Relaxed structures: Ti2CO

Superlattices of Ti2CO and Ti2ON were built with (001) interfaces. Each has n planes of C and then n of N, and n was varied. Each stands free: its atoms and lattice relaxed, so the two kinds of layer share one in-plane lattice. The two pure crystals are given unstrained, in the same structure.

Ti2CO (P4/mmm), relaxed in rMS-RPBEl (VASP):
{"group": "P4/mmm", "cell": {"a": 3.048, "c": 4.31}, "sites": [["C", "1b", 0, 0, 0.5], ["O", "1c", 0.5, 0.5, 0], ["Ti", "1a", 0, 0, 0], ["Ti", "1d", 0.5, 0.5, 0.5]]}

Ti4CO2N (P4/mmm), 1 + 1 superlattice, relaxed in PBEsol (VASP):
{"group": "P4/mmm", "cell": {"a": 2.993, "c": 8.494}, "sites": [["C", "1b", 0, 0, 0.5], ["N", "1a", 0, 0, 0], ["O", "2h", 0.5, 0.5, 0.2489], ["Ti", "1c", 0.5, 0.5, 0], ["Ti", "1d", 0.5, 0.5, 0.5], ["Ti", "2g", 0, 0, 0.2514]]}

Ti4CO2N (P4/mmm), 1 + 1 superlattice, relaxed in rMS-RPBEl (VASP):
{"group": "P4/mmm", "cell": {"a": 3.033, "c": 8.598}, "sites": [["C", "1b", 0, 0, 0.5], ["N", "1a", 0, 0, 0], ["O", "2h", 0.5, 0.5, 0.2486], ["Ti", "1c", 0.5, 0.5, 0], ["Ti", "1d", 0.5, 0.5, 0.5], ["Ti", "2g", 0, 0, 0.2519]]}

Ti4CO2N (P4/mmm), 2 + 2 superlattice, relaxed in r2SCAN (VASP):
{"group": "P4/mmm", "cell": {"a": 3.022, "c": 17.102}, "sites": [["C", "2g", 0, 0, 0.3744], ["N", "2g", 0, 0, 0.1245], ["O", "1c", 0.5, 0.5, 0], ["O", "1d", 0.5, 0.5, 0.5], ["O", "2h", 0.5, 0.5, 0.2482], ["Ti", "1a", 0, 0, 0], ["Ti", "1b", 0, 0, 0.5], ["Ti", "2g", 0, 0, 0.2502], ["Ti", "2h", 0.5, 0.5, 0.1238], ["Ti", "2h", 0.5, 0.5, 0.3744]]}

Ti4CO2N (P4/mmm), 2 + 2 superlattice, relaxed in PBEsol (VASP):
{"group": "P4/mmm", "cell": {"a": 2.996, "c": 16.958}, "sites": [["C", "2g", 0, 0, 0.3743], ["N", "2g", 0, 0, 0.1242], ["O", "1c", 0.5, 0.5, 0], ["O", "1d", 0.5, 0.5, 0.5], ["O", "2h", 0.5, 0.5, 0.2486], ["Ti", "1a", 0, 0, 0], ["Ti", "1b", 0, 0, 0.5], ["Ti", "2g", 0, 0, 0.2495], ["Ti", "2h", 0.5, 0.5, 0.1242], ["Ti", "2h", 0.5, 0.5, 0.3745]]}

Ti4CO2N (P4/mmm), 2 + 2 superlattice, relaxed in rMS-RPBEl (VASP):
{"group": "P4/mmm", "cell": {"a": 3.035, "c": 17.173}, "sites": [["C", "2g", 0, 0, 0.3743], ["N", "2g", 0, 0, 0.1245], ["O", "1c", 0.5, 0.5, 0], ["O", "1d", 0.5, 0.5, 0.5], ["O", "2h", 0.5, 0.5, 0.2479], ["Ti", "1a", 0, 0, 0], ["Ti", "1b", 0, 0, 0.5], ["Ti", "2g", 0, 0, 0.2497], ["Ti", "2h", 0.5, 0.5, 0.1232], ["Ti", "2h", 0.5, 0.5, 0.3743]]}

Ti2ON (P4/mmm), unstable to distortion according to a learned potential, relaxed in r2SCAN (VASP):
{"group": "P4/mmm", "cell": {"a": 3.007, "c": 4.253}, "sites": [["N", "1b", 0, 0, 0.5], ["O", "1c", 0.5, 0.5, 0], ["Ti", "1a", 0, 0, 0], ["Ti", "1d", 0.5, 0.5, 0.5]]}

Ti2ON (P4/mmm), unstable to distortion according to a learned potential, relaxed in PBEsol (VASP):
{"group": "P4/mmm", "cell": {"a": 2.982, "c": 4.217}, "sites": [["N", "1b", 0, 0, 0.5], ["O", "1c", 0.5, 0.5, 0], ["Ti", "1a", 0, 0, 0], ["Ti", "1d", 0.5, 0.5, 0.5]]}

Ti2ON (P4/mmm), unstable to distortion according to a learned potential, relaxed in rMS-RPBEl (VASP):
{"group": "P4/mmm", "cell": {"a": 3.021, "c": 4.271}, "sites": [["N", "1b", 0, 0, 0.5], ["O", "1c", 0.5, 0.5, 0], ["Ti", "1a", 0, 0, 0], ["Ti", "1d", 0.5, 0.5, 0.5]]}
